Relaxed structures: ZrWMoN2

Films of ZrWMoN2 with (010) faces were cut to different thicknesses. Each has the bulk's composition, and bare surfaces. Indices refer to the conventional cell of the ordered crystal (Cc). The in-plane lattice was held at the bulk's, and all atoms relaxed.

The (010) surface of ZrWMoN2 (Cc), 5.2 Å film, relaxed in r2SCAN:
20
Lattice="7.9516 -0.03 0 -1.248 5.8624 0 0 0 17.3891" pbc="T T F"
Zr 2.87 4.403 6.558
N 0.745 0.37 6.769
Mo 6.542 0.542 6.993
W 0.757 2.268 7.042
N 6.686 2.506 7.086
N 2.828 2.512 7.443
N 4.535 0.361 7.524
Zr -0.931 4.476 7.85
W 4.82 2.357 8.201
Mo 2.563 0.588 8.256
Mo 1.939 3.52 9.133
W 4.196 5.288 9.189
Zr -0.307 1.545 9.539
N 3.911 3.293 9.865
N 2.204 5.443 9.946
W 0.133 5.199 10.347
N 6.062 5.437 10.303
Mo 5.918 3.473 10.396
N 0.121 3.301 10.62
Zr 3.494 1.472 10.831

The (010) surface of ZrWMoN2 (Cc), 5.2 Å film, relaxed in PBEsol:
20
Lattice="7.8761 -0.0002 0 -1.2143 5.8378 0 0 0 17.3891" pbc="T T F"
Zr 2.967 4.377 6.568
N 0.735 0.377 6.85
Mo 6.492 0.594 6.993
W 0.761 2.296 7.043
N 6.602 2.549 7.079
N 4.493 0.381 7.494
N 2.794 2.5 7.468
Zr 6.941 4.444 7.891
Mo 2.526 0.565 8.222
W 4.758 2.349 8.208
Mo 1.918 3.484 9.167
W 4.151 5.268 9.181
Zr 7.548 1.526 9.498
N 3.886 3.3 9.895
N 2.187 5.419 9.922
W 0.154 5.215 10.346
N 5.995 5.468 10.31
Mo 5.884 3.512 10.396
N 0.128 3.296 10.539
Zr 3.574 1.458 10.822

The (010) surface of ZrWMoN2 (Cc), 7.8 Å film, relaxed in r2SCAN:
30
Lattice="7.9516 -0.03 0 -1.248 5.8624 0 0 0 19.9987" pbc="T T F"
Zr 3.011 4.38 6.464
Mo 6.532 0.542 6.955
W 0.795 2.327 6.965
N 0.67 0.36 7.116
N 6.71 2.56 7.176
N 4.5 0.402 7.378
N 2.821 2.483 7.379
W 4.772 2.367 8.145
Mo 2.555 0.508 8.179
Zr -0.937 4.422 8.213
Mo 1.957 3.458 9.098
W 4.117 5.318 9.096
Zr 7.628 1.454 9.289
N 4.021 3.404 9.855
N 2.061 5.363 9.897
N 0.046 3.419 10.144
N 6.037 5.349 10.102
Zr 3.653 1.469 10.71
Mo 5.933 3.443 10.901
W 0.141 5.333 10.903
Mo 6.53 0.493 11.82
Zr 3.038 4.407 11.785
W 0.796 2.382 11.854
N 0.524 0.417 12.62
N 6.797 2.468 12.62
N 2.735 2.575 12.823
N 4.646 0.345 12.883
Mo 2.556 0.557 13.044
W 4.77 2.312 13.034
Zr 6.987 4.365 13.535

The (010) surface of ZrWMoN2 (Cc), 7.8 Å film, relaxed in PBEsol:
30
Lattice="7.8761 -0.0002 0 -1.2143 5.8378 0 0 0 19.9987" pbc="T T F"
Zr 2.998 4.378 6.498
Mo 6.477 0.57 6.962
W 0.794 2.326 6.971
N 0.671 0.354 7.136
N 6.632 2.574 7.187
N 4.47 0.428 7.39
N 2.798 2.475 7.39
Mo 2.536 0.516 8.177
W 4.732 2.382 8.151
Zr -0.908 4.397 8.225
Mo 1.958 3.454 9.111
W 4.096 5.315 9.112
Zr 7.565 1.474 9.278
N 3.999 3.403 9.866
N 2.058 5.358 9.894
N 0.061 3.404 10.133
N 5.996 5.358 10.105
Zr 3.627 1.474 10.721
Mo 5.896 3.454 10.888
W 0.158 5.315 10.887
Mo 6.475 0.516 11.821
W 0.794 2.382 11.848
Zr 3.03 4.397 11.773
N 0.532 0.428 12.609
N 6.736 2.475 12.609
N 2.694 2.574 12.812
N 4.609 0.354 12.863
Mo 2.539 0.57 13.037
W 4.732 2.326 13.027
Zr 6.936 4.378 13.501

The (010) surface of ZrWMoN2 (Cc), 10.4 Å film, relaxed in r2SCAN:
40
Lattice="7.9516 -0.03 0 -1.248 5.8624 0 0 0 22.6084" pbc="T T F"
Zr 3.015 4.378 6.47
Mo 6.524 0.542 6.943
W 0.801 2.335 6.951
N 0.675 0.368 7.113
N 6.702 2.554 7.163
N 4.491 0.403 7.376
N 2.827 2.479 7.375
Mo 2.565 0.519 8.199
W 4.759 2.357 8.17
Zr -0.936 4.418 8.193
Mo 1.954 3.465 9.089
W 4.121 5.3 9.083
Zr 7.621 1.448 9.239
N 4.016 3.365 9.883
N 2.073 5.396 9.914
N 0.036 3.458 10.078
N 6.037 5.317 10.064
Zr 3.678 1.455 10.851
Mo 5.905 3.383 10.862
W 0.172 5.386 10.856
Mo 6.529 0.451 11.746
W 0.796 2.454 11.753
Zr 3.054 4.386 11.757
N 0.66 0.526 12.53
N 6.661 2.386 12.544
N 4.64 0.434 12.725
N 2.697 2.465 12.695
Zr 6.997 4.379 13.369
Mo 2.578 0.534 13.519
W 4.745 2.368 13.526
Zr -0.312 1.486 14.415
Mo 1.941 3.45 14.409
W 4.135 5.288 14.438
N 3.867 3.334 15.232
N 2.203 5.41 15.233
N 6.078 5.485 15.445
N 0.051 3.3 15.495
Mo 5.9 3.473 15.665
W 0.177 5.266 15.658
Zr 3.639 1.447 16.138

The (010) surface of ZrWMoN2 (Cc), 10.4 Å film, relaxed in PBEsol:
40
Lattice="7.8761 -0.0002 0 -1.2143 5.8378 0 0 0 22.6084" pbc="T T F"
Zr 3.006 4.376 6.509
Mo 6.47 0.567 6.961
W 0.799 2.334 6.966
N 0.677 0.363 7.143
N 6.624 2.567 7.184
N 4.459 0.428 7.395
N 2.803 2.472 7.392
Mo 2.543 0.529 8.205
W 4.722 2.371 8.182
Zr -0.908 4.392 8.215
Mo 1.954 3.461 9.109
W 4.1 5.299 9.108
Zr 7.559 1.47 9.243
N 3.99 3.367 9.897
N 2.071 5.388 9.918
N 0.049 3.443 10.082
N 6.001 5.323 10.077
Zr 3.648 1.463 10.858
Mo 5.866 3.4 10.856
W 0.187 5.364 10.85
Mo 6.473 0.481 11.753
W 0.794 2.445 11.758
Zr 3.04 4.382 11.75
N 0.656 0.524 12.526
N 6.608 2.405 12.531
N 4.597 0.448 12.711
N 2.678 2.469 12.69
Zr 6.952 4.388 13.365
Mo 2.561 0.542 13.5
W 4.707 2.38 13.501
Zr -0.301 1.473 14.393
Mo 1.936 3.448 14.403
W 4.115 5.29 14.426
N 3.852 3.346 15.214
N 2.196 5.391 15.217
N 6.016 5.486 15.424
N 0.069 3.282 15.466
Mo 5.863 3.485 15.647
W 0.191 5.252 15.642
Zr 3.613 1.457 16.099
